Relaxed structures: HfC

The crystal structure of HfC was changed from P63mc to WC type or zinc blende. The composition was held, and the atoms and the lattice relaxed within each structure's symmetry.

HfC (P-6m2), unstable to distortion according to a learned potential, relaxed in PBE (VASP):
{"group": "P-6m2", "cell": {"a": 3.233, "c": 2.909}, "sites": [["C", "1d", "1/3", "2/3", 0.5], ["Hf", "1a", 0, 0, 0]]}
